Relaxed structures from a DFT study of Si on Ca's site in CaF2 (Fm-3m)

They can include metastable forms and reference structures, such as a clean host or a free molecule. Learned potentials proposed many of the starting structures, and made any amorphous part.

A periodic cell (Ca19F40Si, charge +2), relaxed in r2SCAN:
60
Lattice="-2.7192 5.4383 8.1575 8.1575 5.4383 2.7192 -8.1575 5.4383 -2.7192" pbc="T T T"
F -7.486 6.535 -1.58
F -4.242 4.078 -1.33
F -4.245 6.819 -1.334
Ca -2.778 8.107 0.003
Si 0.011 10.864 0.01
Ca -2.802 2.821 0.083
Ca -5.408 5.441 0.07
F 1.086 9.709 0.684
F -1.141 10.271 1.109
F -6.788 6.817 1.204
F 1.411 3.998 1.317
F -1.38 4.328 1.301
F -3.952 9.526 1.319
F -4.072 6.805 1.389
F 1.416 6.861 1.366
F -1.371 7.031 1.401
F -4.127 4.132 1.456
Ca -0.083 2.799 2.748
Ca 2.754 5.431 2.683
Ca -5.426 8.195 2.685
Ca -2.786 11.013 2.725
Ca -2.728 5.473 2.769
Ca 0.025 8.054 2.799
F -9.078 9.017 3.649
F -1.372 9.506 3.89
F 1.359 9.49 3.927
F -1.398 4.137 3.977
F 1.43 4.067 4.026
F 3.933 6.807 4.009
F -4.063 9.575 4.037
F 1.337 6.748 4.082
F -6.655 9.51 4.114
F -4.152 12.257 4.099
F -4.085 6.833 4.198
F -1.351 6.814 4.241
F -1.326 12.183 4.151
F 6.356 7.304 4.481
Ca -2.747 8.274 5.316
Ca 0.063 5.306 5.402
Ca 2.703 8.125 5.434
Ca 0.006 10.848 5.353
Ca -5.475 10.884 5.44
Ca -2.637 13.519 5.385
F -1.352 9.282 6.725
F 1.348 9.513 6.73
F 1.403 12.188 6.669
F 1.235 6.792 6.798
F -4.136 9.444 6.756
F -1.341 11.988 6.824
F -4.132 12.31 6.807
F 4.07 9.505 6.933
F -1.546 6.021 7.081
F -3.779 6.575 7.498
Ca 2.678 10.878 8.043
Ca 0.083 13.497 8.046
Ca 0.058 8.205 8.117
Ca -2.719 10.876 8.141
F 1.526 9.497 9.452
F 1.531 12.239 9.455
F 4.788 9.746 9.771

A periodic cell (Ca19F40Si), relaxed in r2SCAN:
60
Lattice="-2.7192 5.4383 8.1575 8.1575 5.4383 2.7192 -8.1575 5.4383 -2.7192" pbc="T T T"
F -6.654 6.92 -1.258
Ca -2.715 2.731 0.026
Ca -5.451 5.438 -0.014
Ca -2.717 8.142 0.028
F -1.342 4.117 1.342
F 1.379 4.11 1.328
F -1.344 6.758 1.34
F 1.378 6.767 1.33
F -4.137 9.514 1.331
F -4.074 4.077 1.365
F -6.81 6.792 1.395
F -4.075 6.797 1.365
F -1.495 9.39 1.452
F 1.501 9.396 1.457
Ca 0.004 2.686 2.679
Ca -2.712 5.438 2.706
Ca 2.724 5.437 2.691
Ca -5.458 8.157 2.694
Ca 0.003 8.19 2.679
Ca -2.716 10.875 2.667
F 1.345 4.079 4.047
F 1.345 6.798 4.046
F -1.365 4.069 4.085
F -4.086 6.802 4.081
F -1.365 6.805 4.08
F 4.02 6.799 4.05
F -6.862 9.517 4.051
F -4.109 9.519 4.053
F -1.366 9.535 4.096
F 1.348 9.522 4.112
F -9.648 9.648 4.083
F -4.107 12.232 4.052
F -1.365 12.216 4.098
F 6.659 6.926 4.175
Ca 0.029 5.44 5.364
Ca -2.721 8.201 5.373
Ca 2.7 8.157 5.414
Ca -5.448 10.876 5.418
Ca -0.002 10.875 5.437
Ca -2.721 13.548 5.372
F -3.957 6.685 6.79
F -1.484 6.673 6.795
F 1.3 6.797 6.77
F -6.738 9.522 6.784
F -4.061 9.488 6.77
F -1.35 9.47 6.787
F 1.358 9.514 6.803
F 4.072 9.51 6.805
F -6.738 12.229 6.782
F 1.358 12.238 6.805
F -4.061 12.269 6.77
F -1.35 12.286 6.788
Si -2.705 5.431 7.731
Ca -2.706 10.876 8.138
Ca 2.696 10.877 8.106
Ca 0.014 8.153 8.186
Ca 0.015 13.598 8.189
F 1.427 9.511 9.5
F 4.21 9.639 9.515
F 1.422 12.24 9.501

A periodic cell (Ca19F40Si, charge -2), relaxed in r2SCAN:
60
Lattice="-2.7192 5.4383 8.1575 8.1575 5.4383 2.7192 -8.1575 5.4383 -2.7192" pbc="T T T"
F -6.628 6.964 -1.16
Ca -2.756 2.682 -0.013
Ca -5.449 5.44 -0.013
Ca -0.02 5.438 0.005
Ca -2.751 8.203 -0.013
F 3.971 4.034 1.334
F -4.097 4.074 1.333
F -1.387 4.098 1.315
F -4.096 6.808 1.338
F -1.384 6.774 1.314
F 3.976 6.848 1.333
F 1.323 4.127 1.375
F 1.325 6.752 1.373
F -4.17 9.48 1.402
F -6.801 6.79 1.451
F -1.432 9.319 1.562
F 1.53 9.353 1.559
Ca 0.049 2.744 2.742
Ca -2.731 5.441 2.669
Ca 2.752 5.441 2.718
Si 7.062 5.444 2.706
Ca 0.05 8.134 2.745
Ca -2.74 10.877 2.66
Ca -5.45 8.137 2.756
F -9.339 9.35 3.869
F -1.371 4.095 3.99
F -4.083 6.784 4.032
F -1.371 6.783 3.991
F 1.359 4.086 4.104
F 1.361 6.791 4.104
F 3.994 6.841 4.121
F -6.725 9.533 4.096
F -4.04 9.52 4.064
F -1.324 9.54 4.122
F -4.041 12.234 4.062
F -1.324 12.216 4.111
F 1.358 9.527 4.171
F 6.744 6.982 4.256
Ca -0.011 5.439 5.445
Ca -2.662 8.176 5.401
Ca -5.386 10.878 5.448
Ca -2.663 13.576 5.398
Ca 2.708 8.179 5.475
Ca -0.002 10.877 5.484
F -4.138 6.977 6.602
F -1.182 6.963 6.591
F 4.077 9.534 6.74
F 1.432 6.784 6.815
F -6.731 9.538 6.782
F -4.046 9.533 6.781
F 1.35 9.513 6.841
F -1.362 9.554 6.832
F -6.73 12.22 6.784
F -4.043 12.214 6.782
F -1.362 12.199 6.827
F 1.349 12.242 6.841
Ca -0.049 8.105 8.157
Ca 2.667 10.877 8.216
Ca -0.05 13.651 8.157
F 4.003 9.324 9.296

A periodic cell (Ca19F40Si, charge -4), relaxed in r2SCAN:
60
Lattice="-2.7192 5.4383 8.1575 8.1575 5.4383 2.7192 -8.1575 5.4383 -2.7192" pbc="T T T"
F -6.56 6.951 -1.184
Ca -2.653 2.584 -0.127
Ca -5.394 5.44 -0.014
Ca -2.707 8.307 0.099
F -1.317 6.708 1.179
F -4.017 4.042 1.289
F -1.294 4.074 1.295
F -4.091 6.766 1.309
F 1.359 4.107 1.404
F 3.978 4.093 1.366
F 1.267 6.779 1.408
F 3.835 6.808 1.388
F -4.344 9.535 1.358
F -6.729 6.818 1.454
F 1.636 9.304 1.607
F -2.353 8.519 2.374
Ca -2.636 5.43 2.596
Ca -2.687 10.769 2.587
Ca 0.073 2.695 2.732
Si 7.033 5.418 2.735
Ca 2.667 5.474 2.743
Ca -0.087 8.24 2.657
Ca -5.322 8.121 2.835
F -9.306 9.377 3.888
F -1.328 4.066 3.978
F -3.956 6.627 3.964
F -1.279 6.706 3.987
F -3.97 12.224 4.029
F 1.302 4.086 4.121
F 4.003 6.812 4.094
F 1.343 6.868 4.103
F -6.692 9.56 4.076
F -4.002 9.582 4.093
F 1.427 9.569 4.173
F -1.248 12.211 4.165
F 6.652 7.028 4.35
F -1.233 9.554 4.266
Ca 0.022 5.458 5.449
Ca -2.728 8.085 5.396
Ca 2.784 8.175 5.445
Ca -2.635 13.591 5.398
Ca -5.296 10.853 5.473
Ca 0.081 10.882 5.513
F -5.025 7.785 5.765
F -1.059 7.056 6.553
F 4.185 9.487 6.676
F -3.925 12.179 6.728
F 1.519 6.776 6.825
F -6.684 9.612 6.803
F -3.86 9.573 6.837
F 1.378 12.231 6.812
F -6.633 12.266 6.794
F 1.479 9.517 6.86
F -1.213 9.588 6.903
F -1.267 12.237 6.856
Ca -2.627 10.878 8.149
Ca 0.061 8.128 8.176
Ca 0.051 13.679 8.163
Ca 2.756 10.976 8.316
F 3.91 9.231 9.219

A periodic cell (Ca19F40Si, charge -1, atomic moments summing to 0.4 μB), relaxed in r2SCAN:
60
Lattice="-2.7192 5.4383 8.1575 8.1575 5.4383 2.7192 -8.1575 5.4383 -2.7192" pbc="T T T"
F -6.632 6.931 -1.245
Ca -2.744 2.743 0.045
Ca -5.463 5.44 -0.02
Ca -2.738 8.125 0.043
F 1.373 4.111 1.348
F -1.381 6.748 1.326
F -4.152 9.509 1.347
F -4.096 4.089 1.384
F -1.349 4.111 1.361
F -6.81 6.784 1.411
F -4.098 6.79 1.356
F 1.317 6.77 1.357
F 3.989 6.77 1.374
F -1.506 9.369 1.469
F 1.501 9.388 1.49
Ca 0.008 2.668 2.664
Ca -2.716 5.425 2.724
Ca 2.691 5.429 2.715
Ca -5.464 8.159 2.709
Ca -0.012 8.193 2.69
Ca -2.703 10.851 2.671
F -4.096 6.783 4.014
F -1.363 6.791 4.005
F -4.036 12.206 4.046
F -1.35 4.042 4.085
F 1.332 4.071 4.063
F 1.34 6.806 4.063
F 4.007 6.788 4.068
F -9.552 9.482 4.121
F -6.85 9.513 4.066
F -4.093 9.488 4.068
F -1.367 9.516 4.126
F 1.347 9.52 4.131
F -1.333 12.193 4.1
F 6.638 6.925 4.193
Ca 0.026 5.467 5.381
Ca -2.711 8.139 5.435
Ca 2.71 8.148 5.429
Ca -5.411 10.857 5.43
Ca -2.7 13.515 5.36
Ca -0.004 10.861 5.459
F -4.356 7.018 6.647
F -1.067 7.015 6.637
F 1.468 6.774 6.792
F -6.739 9.519 6.789
F 1.374 9.521 6.811
F 4.067 9.48 6.821
F -4.04 9.576 6.799
F -1.352 9.575 6.828
F -6.726 12.213 6.789
F 1.356 12.242 6.821
F -4.056 12.27 6.766
F -1.344 12.276 6.8
Si -2.716 5.32 7.299
Ca 2.699 10.903 8.127
Ca 0.048 8.171 8.196
Ca -2.716 10.886 8.153
Ca 0.005 13.589 8.217
F 1.425 9.523 9.528
F 4.129 9.478 9.564

A periodic cell (Ca19F40Si, charge +1, atomic moments summing to 0.7 μB), relaxed in r2SCAN:
60
Lattice="-2.7192 5.4383 8.1575 8.1575 5.4383 2.7192 -8.1575 5.4383 -2.7192" pbc="T T T"
F -7.429 6.529 -1.662
F -4.084 4.081 -1.353
F -4.3 6.786 -1.375
Ca -2.798 8.089 -0.108
Ca -5.436 5.356 0.022
Ca -2.774 2.794 0.07
F -1.086 10.192 1.106
F -6.784 6.811 1.182
F 1.348 3.922 1.32
F -1.365 4.303 1.326
F -1.334 7.066 1.309
F -3.919 9.495 1.333
F 1.365 9.491 1.316
F -4.1 4.09 1.399
F 1.434 6.722 1.353
F -4.074 6.773 1.369
Ca 2.75 5.393 2.697
Ca -2.723 5.475 2.744
Si 8.108 5.467 2.735
Ca 0.11 8.108 2.718
Ca -5.402 8.152 2.698
Ca -0.081 2.809 2.778
Ca -2.766 10.986 2.755
F -9.342 9.354 3.938
F -1.326 9.527 3.885
F -1.32 6.813 4.037
F 3.976 6.769 4.034
F -1.388 4.124 4.054
F 1.419 4.071 4.069
F 1.362 6.765 4.076
F -6.718 9.477 4.069
F -4.043 9.526 4.051
F 1.371 9.497 4.076
F -4.099 12.249 4.108
F -4.064 6.806 4.243
F -1.338 12.233 4.178
F 6.46 7.201 4.416
Ca -2.619 8.213 5.339
Ca 0.013 5.4 5.436
Ca 2.725 8.127 5.444
Ca -5.448 10.827 5.417
Ca 0.022 10.889 5.388
Ca -2.695 13.594 5.462
F -1.346 9.522 6.712
F 1.401 12.195 6.716
F -1.39 6.775 6.75
F 1.356 6.768 6.798
F -4.064 9.348 6.765
F 1.349 9.49 6.76
F 4.078 9.515 6.806
F -4.148 12.158 6.784
F -1.355 12.175 6.821
F -3.831 6.519 7.427
Ca -0.017 8.158 8.04
Ca 2.694 10.795 8.11
Ca -2.702 10.882 8.124
Ca 0.036 13.561 8.108
F 1.332 9.486 9.456
F 1.523 12.234 9.478
F 4.086 9.499 9.553

A periodic cell (Ca19F40Si, charge +2), relaxed in r2SCAN:
60
Lattice="-2.7192 5.4383 8.1575 8.1575 5.4383 2.7192 -8.1575 5.4383 -2.7192" pbc="T T T"
F -4.273 4.095 -1.357
F -6.571 7.159 -1.129
Ca -2.823 2.853 -0.071
Ca -0.03 5.495 0.021
Ca -2.789 8.06 0.05
Si -0.037 10.38 0.03
Ca -5.464 5.554 0.052
F -0.918 9.188 0.96
F 1.167 10.122 1.182
F -1.392 3.889 1.435
F -4.13 4.134 1.419
F 1.38 4.315 1.361
F -4.112 6.815 1.395
F 3.972 6.793 1.391
F 1.283 7.004 1.363
F -3.962 9.523 1.379
F -1.419 6.687 1.497
F -6.867 6.792 1.456
Ca -5.47 8.136 2.737
Ca 0.103 2.807 2.781
Ca -2.757 5.374 2.803
Ca 2.785 5.463 2.757
Ca -0.052 8.028 2.85
Ca -2.822 10.893 2.755
F 7.275 6.091 3.63
F -1.446 9.518 3.942
F -1.402 12.261 3.868
F -4.067 6.792 4.021
F 1.317 9.481 3.976
F 1.43 4.118 4.114
F 1.413 6.773 4.115
F 4.217 6.866 4.098
F -6.983 9.523 4.098
F -4.208 9.555 4.078
F -4.184 12.211 4.08
F -1.332 4.079 4.262
F -1.375 6.825 4.33
Ca 0.052 5.458 5.432
Ca -2.881 8.25 5.416
Ca -0.016 10.815 5.397
Ca -5.558 10.9 5.438
Ca -2.722 13.464 5.35
Ca 2.691 8.207 5.458
F -4.359 7.162 6.606
F -1.358 12.122 6.7
F 1.168 6.864 6.82
F -1.384 9.323 6.761
F 1.358 9.573 6.78
F -4.16 9.757 6.836
F -6.749 12.231 6.808
F 1.339 12.255 6.804
F -4.063 12.445 6.839
F 4.064 9.482 6.948
F -1.89 6.066 7.296
F -1.896 14.599 7.279
Ca 2.686 10.994 8.154
Ca 0.011 13.491 8.15
Ca 0.046 8.293 8.266
F 1.491 9.53 9.553
F 4.194 10.128 9.761

A periodic cell (Ca19F40Si), relaxed in r2SCAN:
60
Lattice="-2.7192 5.4383 8.1575 8.1575 5.4383 2.7192 -8.1575 5.4383 -2.7192" pbc="T T T"
F -4.135 4.056 -1.366
F -6.757 6.748 -1.391
Ca -2.702 2.683 0.008
Ca 0.004 5.434 0.009
Ca -5.393 5.456 0.023
Ca -2.699 8.168 -0.009
F 1.273 9.649 1.198
F -4.071 4.074 1.346
F -6.787 6.787 1.347
F -4.066 6.793 1.343
F -4.11 9.508 1.344
F -1.339 4.101 1.381
F 1.359 4.061 1.36
F -1.358 6.764 1.358
F 4.046 6.756 1.358
F 1.348 6.859 1.366
F -1.424 9.417 1.444
Ca -0.021 2.692 2.717
Ca -2.712 5.416 2.716
Ca 2.701 5.423 2.71
Ca -5.429 8.144 2.707
Ca -0.058 8.138 2.736
Ca -2.714 10.856 2.702
F -4.067 6.773 4.022
F 1.364 9.508 3.989
F 1.35 4.068 4.076
F -1.369 6.774 4.093
F 1.331 6.793 4.069
F 4.024 6.774 4.062
F -6.853 9.487 4.069
F -4.107 9.496 4.086
F -1.368 9.495 4.12
F -4.094 12.212 4.065
F -1.356 12.203 4.126
F -1.355 4.054 4.158
F 6.671 6.907 4.218
F -9.588 9.655 4.24
Ca 0.031 5.449 5.41
Ca 2.719 8.145 5.405
Si -10.536 10.724 5.439
Ca -5.447 10.854 5.438
Ca 0.003 10.858 5.424
Ca -2.761 13.549 5.409
Ca -2.747 8.142 5.456
F -4.206 6.908 6.659
F -1.322 6.761 6.818
F 1.37 6.782 6.788
F -4.089 9.544 6.817
F -1.358 9.521 6.808
F 1.363 9.498 6.755
F 4.084 9.487 6.75
F -6.786 12.224 6.785
F -4.07 12.191 6.792
F 1.375 12.209 6.788
F -1.346 12.287 6.805
Ca 0.018 8.168 8.148
Ca 2.755 10.849 8.159
Ca 0.059 13.519 8.161
F 4.037 9.407 9.424
F 1.345 9.509 9.503

A periodic cell (Ca19F40Si), relaxed in r2SCAN:
60
Lattice="-2.7192 5.4383 8.1575 8.1575 5.4383 2.7192 -8.1575 5.4383 -2.7192" pbc="T T T"
F -4.034 6.795 -1.339
F -6.734 6.852 -1.32
Ca -5.442 5.429 0.006
Ca 0.019 5.412 0.017
Ca -2.677 8.15 0.037
Ca -2.744 2.745 0.057
F -4.083 4.081 1.377
F -1.357 4.088 1.362
F 1.364 4.075 1.373
F 4.086 4.083 1.387
F -1.322 6.743 1.391
F 1.402 6.746 1.35
F -6.793 6.79 1.385
F -4.058 6.792 1.399
F -4.119 9.514 1.364
F -1.48 9.386 1.497
F 1.517 9.389 1.491
Ca 0.001 2.692 2.718
Ca -2.705 5.434 2.736
Ca 2.732 5.436 2.725
Ca -5.43 8.142 2.723
Ca 0.026 8.178 2.704
Ca -2.697 10.876 2.691
F -9.503 9.521 4.026
F -1.357 4.066 4.07
F 1.363 4.056 4.078
F 1.362 6.783 4.079
F 4.056 6.801 4.086
F 6.749 6.871 4.1
F -6.782 9.503 4.081
F -4.071 9.521 4.074
F -1.343 9.533 4.124
F 1.361 9.517 4.145
F -4.106 12.228 4.086
F -1.358 12.223 4.094
F -4.071 6.8 4.156
F -1.348 6.796 4.161
Ca 0.042 5.385 5.402
Ca 2.707 8.145 5.447
Ca -2.701 8.216 5.378
Ca -5.432 10.868 5.448
Ca -2.719 13.565 5.439
Ca 0.011 10.871 5.456
F 1.282 6.781 6.806
F -4.056 9.416 6.797
F -1.34 9.43 6.818
F -6.734 9.525 6.802
F 1.363 9.494 6.832
F 4.086 9.511 6.78
F -4.055 12.173 6.812
F -1.348 12.213 6.807
F 1.372 12.22 6.813
F -3.868 6.626 6.896
F -1.497 6.658 6.933
Si -2.674 5.631 7.888
Ca 2.708 10.824 8.143
Ca 0.042 8.165 8.232
Ca 0.006 13.598 8.182
F 4.042 9.453 9.444
F 1.467 12.238 9.521

A periodic cell (Ca19F40Si, charge -1, atomic moments summing to 0.4 μB), relaxed in r2SCAN:
60
Lattice="-2.7192 5.4383 8.1575 8.1575 5.4383 2.7192 -8.1575 5.4383 -2.7192" pbc="T T T"
F -4.109 4.052 -1.37
F -6.832 6.794 -1.25
Ca -2.69 2.67 -0.025
Ca -5.377 5.444 0.029
Ca -2.697 8.198 -0.032
F -4.074 4.064 1.317
F -1.362 4.106 1.331
F -4.072 6.805 1.32
F -1.364 6.768 1.3
F -4.147 9.522 1.317
F 1.301 9.548 1.336
F 1.331 4.053 1.361
F -6.783 6.788 1.365
F 1.342 6.839 1.36
F -1.5 9.384 1.49
Ca -0.065 2.731 2.736
Ca -2.725 5.431 2.667
Ca 2.674 5.428 2.695
Ca -0.073 8.139 2.716
Ca -5.438 8.161 2.686
Ca -2.715 10.875 2.677
F -4.09 6.79 3.988
F -1.405 6.771 3.976
F 4.007 6.781 4.035
F -9.466 9.337 3.973
F -4.098 9.53 4.041
F 1.37 9.511 4.02
F -4.074 12.224 4.04
F -1.397 4.089 4.057
F 1.316 4.079 4.079
F 1.309 6.793 4.071
F -6.777 9.493 4.061
F -1.352 9.524 4.118
F -1.348 12.219 4.123
F 6.653 6.933 4.219
Ca -0.015 5.441 5.445
Ca 2.719 8.142 5.401
Ca -2.768 8.186 5.391
Ca -5.455 10.874 5.428
Ca -0.004 10.868 5.436
Ca -2.759 13.565 5.411
Si -10.019 10.857 5.522
F -1.163 7.106 6.484
F -4.198 6.929 6.622
F 4.076 9.512 6.706
F 1.427 6.791 6.783
F 1.365 9.503 6.755
F -4.094 9.55 6.778
F -1.365 9.594 6.826
F -6.808 12.243 6.791
F -4.083 12.191 6.768
F -1.353 12.207 6.812
F 1.372 12.22 6.781
Ca 0.018 8.174 8.118
Ca -2.729 10.878 8.145
Ca 2.756 10.862 8.149
Ca 0.04 13.537 8.12
F 3.957 9.378 9.347
F 1.306 9.53 9.489
F 1.318 12.203 9.5

A periodic cell (Ca19F40Si, charge -1, atomic moments summing to 0.4 μB), relaxed in r2SCAN:
60
Lattice="-2.7192 5.4383 8.1575 8.1575 5.4383 2.7192 -8.1575 5.4383 -2.7192" pbc="T T T"
F -6.68 6.939 -1.204
Ca -2.768 2.755 -0.011
Ca -5.482 5.442 -0.017
Ca -0.014 5.439 -0.001
Ca -2.759 8.133 -0.01
F -4.104 4.08 1.348
F -1.384 4.085 1.33
F -1.381 6.784 1.329
F 1.338 4.121 1.363
F 4.039 4.064 1.356
F -6.811 6.797 1.432
F -4.1 6.803 1.353
F 1.342 6.758 1.361
F 4.046 6.817 1.354
F -4.106 9.507 1.376
F -1.405 9.404 1.472
F 1.479 9.379 1.516
Ca 0.038 2.741 2.733
Ca -2.734 5.44 2.694
Ca 2.724 5.44 2.718
Si 7.292 5.451 2.711
Ca 0.038 8.138 2.734
Ca -5.45 8.153 2.739
Ca -2.743 10.874 2.734
F -9.386 9.382 3.917
F -1.372 4.091 4.009
F -1.372 6.788 4.011
F 1.367 4.084 4.093
F -4.092 6.79 4.067
F 1.369 6.792 4.092
F 4.059 6.814 4.095
F -6.743 9.526 4.092
F -4.055 9.516 4.074
F -1.348 9.53 4.097
F -4.057 12.236 4.071
F -1.347 12.225 4.082
F 6.77 6.896 4.159
F 1.347 9.521 4.152
Ca -2.674 8.162 5.42
Ca -5.414 10.878 5.442
Ca -2.676 13.59 5.415
Ca -0.016 5.438 5.458
Ca 2.707 8.162 5.456
Ca -0.01 10.877 5.464
F -1.228 6.932 6.639
F -4.11 6.884 6.71
F 1.414 6.79 6.811
F -6.762 9.539 6.787
F -4.069 9.515 6.787
F -1.371 9.55 6.815
F 1.343 9.512 6.824
F 4.066 9.526 6.77
F -6.759 12.22 6.789
F -4.066 12.231 6.788
F -1.371 12.204 6.81
F 1.343 12.241 6.825
Ca 2.668 10.873 8.14
Ca -0.043 8.114 8.16
Ca -0.045 13.641 8.158
F 4.032 9.418 9.395

A periodic cell (Ca19F40Si, charge -2), relaxed in r2SCAN:
60
Lattice="-2.7192 5.4383 8.1575 8.1575 5.4383 2.7192 -8.1575 5.4383 -2.7192" pbc="T T T"
F -6.829 6.915 -1.288
Ca -5.401 5.433 -0.078
Ca -2.698 2.672 -0.026
Ca -2.683 8.214 -0.017
F -4.087 4.074 1.298
F -1.378 4.114 1.287
F -6.813 6.804 1.337
F -4.091 6.808 1.297
F -1.381 6.76 1.325
F 3.985 6.794 1.343
F -4.168 9.537 1.319
F 1.32 4.057 1.356
F 3.998 4.114 1.365
F 1.282 6.731 1.362
F -1.553 9.349 1.556
F 1.518 9.232 1.671
Ca -0.08 2.732 2.72
Ca -2.742 5.446 2.651
Ca 2.648 5.451 2.69
Ca -5.444 8.145 2.658
Ca -2.726 10.876 2.695
Ca -0.077 8.131 2.752
F -9.377 9.251 3.74
F -1.423 4.103 3.962
F -4.09 6.797 3.97
F 3.991 6.788 4.04
F -6.696 9.503 4.013
F -4.08 9.521 4.033
F -4.108 12.231 4.03
F 1.297 4.088 4.066
F -1.406 6.774 4.077
F 1.309 6.805 4.083
F -1.369 12.224 4.143
F -1.362 9.534 4.152
F 1.345 9.561 4.164
F 6.601 6.958 4.253
Ca -2.781 8.18 5.401
Ca 2.71 8.185 5.387
Si -9.802 10.912 5.426
Ca -5.483 10.892 5.417
Ca -2.793 13.571 5.386
Ca 0.01 5.435 5.475
Ca -0.009 10.893 5.47
F -4.264 6.964 6.589
F -1.394 6.919 6.708
F 1.398 6.86 6.739
F 4.057 9.534 6.687
F -4.05 9.568 6.748
F -6.682 9.492 6.798
F -1.343 9.506 6.816
F 1.358 9.528 6.822
F -4.07 12.195 6.773
F -1.36 12.186 6.836
F -6.737 12.303 6.803
F 1.362 12.261 6.779
Ca -2.723 10.866 8.13
Ca 2.711 10.892 8.149
Ca 0.009 13.674 8.14
Ca 0.029 8.148 8.154
F 3.884 9.356 9.289

A periodic cell (Ca19F40Si, charge -2), relaxed in r2SCAN:
60
Lattice="-2.7192 5.4383 8.1575 8.1575 5.4383 2.7192 -8.1575 5.4383 -2.7192" pbc="T T T"
Si -7.87 5.755 -2.403
F -5.696 7.899 -0.226
Ca -2.761 2.71 -0.029
Ca -5.462 5.567 -0.031
Ca -2.778 8.181 -0.035
F -1.392 4.028 1.313
F -4.128 4.083 1.301
F 1.233 4.206 1.306
F -1.36 6.743 1.33
F 1.328 6.832 1.347
F -4.012 6.755 1.381
F 3.999 6.799 1.382
F 1.407 9.503 1.416
F -4.131 9.57 1.367
F -6.892 6.677 1.499
F -1.546 9.338 1.537
Ca -5.452 8.126 2.621
Ca 0.115 2.671 2.695
Ca -2.702 5.399 2.676
Ca 2.665 5.387 2.704
Ca -0.023 8.159 2.7
Ca -2.719 10.867 2.708
F -9.331 9.349 3.914
F -1.356 4.063 3.995
F -4.075 6.775 4.007
F -4.052 9.475 4.039
F -4.084 12.232 4.047
F 1.289 4.115 4.133
F -1.368 6.782 4.056
F 1.34 6.793 4.059
F 4.048 6.801 4.076
F 6.757 6.813 4.103
F -6.723 9.498 4.062
F -1.363 9.507 4.147
F 1.334 9.493 4.084
F -1.367 12.212 4.079
Ca -0.022 5.431 5.443
Ca -2.739 8.12 5.428
Ca 2.692 8.16 5.423
Ca -5.402 10.845 5.382
Ca -2.709 13.61 5.429
Ca -0.031 10.815 5.503
F -4.244 6.966 6.648
F 4.087 9.513 6.694
F -6.668 12.152 6.694
F -1.331 6.816 6.767
F 1.349 6.785 6.773
F -6.799 9.522 6.766
F -4.08 9.537 6.765
F -1.38 9.455 6.837
F 1.348 9.482 6.818
F -4.046 12.186 6.762
F -1.36 12.172 6.808
F 1.362 12.231 6.829
Ca -2.766 10.885 8.121
Ca 2.74 10.879 8.155
Ca -0.003 13.596 8.151
Ca -0.037 8.124 8.309
F 3.858 9.287 9.273
F 1.319 9.612 9.474

A periodic cell (Ca19F40Si, charge -3, atomic moments summing to 0.4 μB), relaxed in r2SCAN:
60
Lattice="-2.7192 5.4383 8.1575 8.1575 5.4383 2.7192 -8.1575 5.4383 -2.7192" pbc="T T T"
Ca -5.499 5.408 -0.111
Ca -2.701 8.175 -0.067
Ca -2.588 2.638 0.008
Si 0.325 0.839 0.613
F -4.085 4.054 1.241
F -1.29 4.211 1.239
F -4.065 6.758 1.232
F -6.708 6.846 1.337
F -1.352 6.777 1.253
F -4.163 9.469 1.263
F 1.369 4.004 1.372
F 1.303 6.686 1.384
F -1.61 9.291 1.508
F 1.606 9.189 1.554
F -0.125 11.184 2.356
Ca -2.705 5.399 2.583
Ca 2.669 5.392 2.671
Ca -5.385 8.161 2.656
Ca -0.02 8.191 2.676
Ca -2.567 10.945 2.694
Ca -0.098 2.719 2.752
F -4.038 6.768 3.872
F -1.379 6.794 3.927
F -9.325 9.381 3.926
F -1.377 4.167 4.032
F 3.972 6.658 3.984
F -6.684 9.508 4.044
F -4.007 9.541 3.978
F 1.312 4.079 4.078
F 1.323 6.806 4.068
F -1.321 9.52 4.149
F 1.405 9.514 4.142
F -4.046 12.223 4.083
F -1.295 12.262 4.359
F 5.922 7.662 4.951
Ca -0.006 5.44 5.426
Ca 2.812 8.108 5.364
Ca -2.716 8.153 5.358
Ca -5.374 10.864 5.407
Ca 0.069 10.865 5.43
Ca -2.696 13.663 5.444
F -4.403 7.101 6.34
F -1.198 6.984 6.494
F 4.087 9.53 6.696
F -3.973 9.588 6.722
F -6.758 12.224 6.738
F 1.447 6.766 6.76
F -6.656 9.502 6.754
F 1.407 9.462 6.77
F -1.289 9.563 6.8
F -4.028 12.229 6.752
F 1.415 12.23 6.752
F -1.292 12.213 6.887
Ca -0.026 8.088 8.112
Ca 2.728 10.845 8.114
Ca -2.663 10.874 8.113
Ca 0.058 13.607 8.135
F 3.958 9.427 9.354
F 1.305 9.493 9.448
F 1.269 12.171 9.484

A periodic cell (Ca19F40Si, charge -3, atomic moments summing to 0.4 μB), relaxed in r2SCAN:
60
Lattice="-2.7192 5.4383 8.1575 8.1575 5.4383 2.7192 -8.1575 5.4383 -2.7192" pbc="T T T"
F -6.606 6.964 -1.161
Ca -2.659 8.216 -0.127
Ca -5.418 5.444 -0.017
Ca -2.691 2.659 0.104
F -1.282 4.202 1.228
F -4.087 4.126 1.298
F -4.015 6.834 1.3
F -1.291 6.861 1.321
F 1.309 4.088 1.391
F 3.897 4.091 1.412
F -6.734 6.767 1.443
F 1.382 6.778 1.403
F 4.039 6.78 1.388
F -4.068 9.515 1.377
F -1.413 9.421 1.537
F 1.524 9.408 1.492
Ca -2.632 5.454 2.623
Ca -0.074 2.67 2.689
Ca 2.676 5.408 2.75
Ca -5.367 8.152 2.723
Ca 0.076 8.179 2.744
Ca -2.681 11.003 2.687
Si 7.087 5.455 2.812
F -9.313 9.334 3.924
F -1.272 4.168 4.036
F -3.988 6.829 3.996
F -1.321 6.815 4.015
F 1.367 4.031 4.108
F 1.327 6.797 4.132
F 3.885 6.752 4.063
F -6.667 9.53 4.105
F -3.984 9.535 4.059
F -1.277 9.541 4.13
F -4.025 12.178 4.113
F 1.422 9.501 4.162
F -1.23 12.178 4.247
F 5.812 7.819 5.108
Ca -2.643 8.16 5.426
Ca -2.705 13.643 5.388
Ca 0.013 5.431 5.488
Ca 2.842 8.182 5.525
Ca -5.328 10.889 5.482
Ca 0.09 10.868 5.508
F -4.203 7.021 6.58
F -1.221 6.899 6.684
F 4.197 9.679 6.665
F 1.448 6.77 6.807
F -6.675 9.496 6.799
F -3.967 9.538 6.775
F -1.277 9.523 6.834
F 1.387 9.511 6.813
F -6.714 12.159 6.801
F -3.891 12.143 6.852
F -1.235 12.197 6.87
F 1.465 12.238 6.858
Ca 0.039 8.098 8.181
Ca 2.769 10.79 8.241
Ca -2.616 10.884 8.152
Ca 0.051 13.627 8.185
F 3.215 8.584 8.548
